Relaxed structures: NaScSTe

The Na and Sc atoms of NaScSTe were arranged in different patterns on the sites that they share. All patterns used one cell of 16 atoms with 8 of these sites, and the atoms and the lattice relaxed.

NaScSTe (R3m), R3m order with 33% unlike pairs, relaxed in PBE (Quantum ESPRESSO):
{"group": "R3m", "cell": {"a": 3.98, "c": 21.486}, "sites": [["Na", "3a", 0, 0, 0.2601], ["S", "3a", 0, 0, 0.0114], ["Sc", "3a", 0, 0, 0.7392], ["Te", "3a", 0, 0, 0.4892]]}

NaScSTe (P2/m), Pm order with 67% unlike pairs, relaxed in PBE (Quantum ESPRESSO):
{"group": "P2/m", "cell": {"a": 6.862, "b": 4.003, "c": 7.038, "beta": 107.22}, "sites": [["Na", "2m", 0.2636, 0, 0.7842], ["S", "1a", 0, 0, 0], ["S", "1e", 0.5, 0.5, 0], ["Sc", "2n", 0.2442, 0.5, 0.2142], ["Te", "1f", 0, 0.5, 0.5], ["Te", "1g", 0.5, 0, 0.5]]}

NaScSTe (P21/m), Pm order with 56% unlike pairs, relaxed in PBE (Quantum ESPRESSO):
{"group": "P2_1/m", "cell": {"a": 6.955, "b": 3.993, "c": 7.568, "beta": 109.37}, "sites": [["Na", "2e", 0.2142, 0.75, 0.4705], ["S", "2e", 0.0165, 0.75, 0.8045], ["Sc", "2e", 0.2272, 0.25, 0.9989], ["Te", "2e", 0.4935, 0.25, 0.7655]]}

NaScSTe (R3m), R3m order with 50% unlike pairs, relaxed in PBE (Quantum ESPRESSO):
{"group": "R3m", "cell": {"a": 8.157, "c": 20.216}, "sites": [["Na", "3a", 0, 0, 0.2329], ["Na", "9b", 0.169, 0.3379, 0.0948], ["S", "3a", 0, 0, 0.5138], ["S", "9b", 0.0392, 0.5196, 0.5022], ["Sc", "3a", 0, 0, 0.7579], ["Sc", "9b", 0.1677, 0.3355, 0.5745], ["Te", "3a", 0, 0, 0.9943], ["Te", "9b", 0.1719, 0.3439, 0.3289]]}
